Monoclinic Li4HCl2Br from first principles

This crystal was built from Cs4HCl2Br (P2/m) by replacing Cs by Li.

We optimised the atoms and lattice with plane-wave r2SCAN in our DFT code, keeping the symmetry. We then ran the hybrid HSE06 (VASP) on the result. For comparison we relaxed it with PBEsol (our DFT code).

Computing times, on virtual CPUs of a shared AMD EPYC server
Method | k-points | One run
r2SCAN (our DFT code) | 4×7×4 | 23 s on 1 CPU
PBEsol (our DFT code) | 4×7×4 | 18 s on 1 CPU
HSE06 (VASP) | 2×4×2 | not given
PBEsol0 (our DFT code) | 2×4×2 | 20 s on 1 CPU
One run is the wall time to compute the 8-atom cell from scratch, at fixed geometry with those k-points, plus any analysis of its bands, orbitals and charges, which differs between methods.

A machine-learned potential finds that this structure, once disturbed, distorts and gains at least 27 meV per atom. The formation energy's elemental references include the Br2 molecule.

data_Li4HCl2Br
_symmetry_space_group_name_H-M 'P2/m'
_symmetry_Int_Tables_number 10
_cell_length_a 6.162
_cell_length_b 3.654
_cell_length_c 6.171
_cell_angle_alpha 90
_cell_angle_beta 107.99
_cell_angle_gamma 90
loop_
_atom_site_label
_atom_site_fract_x
_atom_site_fract_y
_atom_site_fract_z
H1 0 0 0
Cl1 0 0.5 0.5
Cl2 0.5 0 0.5
Br1 0.5 0.5 0
Li1 0.1978 0 0.7867
Li2 0.2647 0.5 0.2758

Band gap (eV): r2SCAN gives 4.56, HSE06 gives 5.03, PBEsol gives 3.81
Formation energy (eV/atom): r2SCAN gives −1.524, PBEsol gives −1.388
Volume per atom (Å³): r2SCAN gives 16.52, PBEsol gives 15.91
Bulk modulus (GPa): PBEsol gives 29
Harmonic-mean electron mass (m_e): r2SCAN gives 0.464, PBEsol gives 0.450

In r2SCAN the gap is indirect; the valence edge is mainly H s; the conduction edge is mainly Li s and Li p. OFR2 in the program VASP has no result, as it failed a test of convergence.

At 0 K, r2SCAN finds it unstable, with imaginary vibration at the zone centre (down to 138i cm⁻¹).